Relaxed structures: AlCu

One point defect at a time was put into AlCu: Al vacancy; Cu-on-Al antisite; Al-on-Cu antisite. The perfect cell has 32 atoms. Its lattice was held, and the atoms relaxed.

A neutral Al-on-Cu antisite in AlCu (R-3m), 32-atom cell, relaxed in PBE:
{"group": "R-3m", "cell": {"a": 11.133, "c": 12.337}, "sites": [["Al", "3a", 0, 0, 0], ["Al", "3b", 0, 0, 0.5], ["Al", "9d", 0, 0.5, 0.5], ["Al", "18g", 0, 0.2495, 0.5], ["Al", "18h", 0.0847, 0.1694, 0.1728], ["Cu", "9e", 0, 0.5, 0], ["Cu", "18f", 0, 0.2476, 0], ["Cu", "18h", 0.0843, 0.1687, 0.6653]]}
